Hf2MnFe3 (R-3m)

The starting structure is a calculated one from the Alexandria database (agm005686855).

r2SCAN: meta-GGA DFT (VASP), gave the structure
PBEsol: plane-wave DFT (VASP), relaxed for itself
PET-OMat-S: machine-learned potential, relaxed for itself
mBEEF: meta-GGA DFT (VASP), at the r2SCAN geometry

Computing times, on virtual CPUs of a shared Intel Xeon server
Method | k-points | One run
r2SCAN (VASP) | 9×9×9 | not given
r2SCAN (GPAW) | 9×9×9 | 5.3 min on 8 CPUs
PBEsol (VASP) | 9×9×9 | not given
mBEEF (VASP) | 9×9×9 | not given
PET-OMat-S | n/a | under 1 s on 1 CPU
PBEsol+DMFT (w2dynamics) | 10×10×10 | not given
One run is the wall time to compute the 6-atom cell from scratch, at fixed geometry with those k-points, plus any analysis of its bands, orbitals and charges, which differs between methods. DMFT's k-points and times are for primitive cells, which can have fewer atoms, and one run covers its bands and all the iterations of its loop.

r2SCAN tends to overstate a metal's moments. The formation energy's elemental references include antiferromagnetic fcc Mn. mBEEF is a meta-GGA that was fitted to molecules, solids and adsorption together. The density of states is a broadened average over interpolated bands, and can be 20% or more from the value at the Fermi level itself. Bulk Hf2MnFe3 was computed with parallel spins. At its relaxed geometry under PBEsol, the lower of two antiparallel starts ends about 25 meV per magnetic atom higher, and no other order was tried. That test may not hold for r2SCAN, which finds much larger moments.

Property | r2SCAN | PBEsol | PET-OMat-S | mBEEF
Formation energy (eV/atom) | −0.235 | −0.344 | −0.307 | n/a
Spin moment per atom (μB) | 1.20 | 0.89 | n/a | 1.22
Volume per atom (Å³) | 14.56 | 13.53 | 13.99 | n/a
Bulk modulus (GPa) | n/a | n/a | 128 | n/a
Density of states at E_F (states/eV per atom) | 0.40 | 0.99 | n/a | 0.47

It has no band gap in r2SCAN. Dynamical mean-field theory (PBEsol+DMFT in w2dynamics; U = 6.6 eV and J = 0.82 eV on Fe d; U = 6 eV and J = 0.76 eV on Mn d) describes the paramagnet at 600 K. Such results depend on U and J. The paramagnet is a metal whose quasiparticles are damped, so its mass enhancement is rough. It has a mass enhancement of 2.4 and unscreened d moments of up to 1.6 μB.

At 0 K, PET-OMat-S finds no imaginary vibration in a supercell of 48 atoms.

The crystal is trigonal (R-3m). Its primitive cell in POSCAR format:
Hf2MnFe3
1.0
2.4716 1.427 4.1272
-2.4716 1.427 4.1272
0 -2.8539 4.1272
Mn Fe Hf
1 3 2
Direct
0 0 0
0 0 0.5
0.5 0 0
0 0.5 0
0.3756 0.3756 0.3756
0.6244 0.6244 0.6244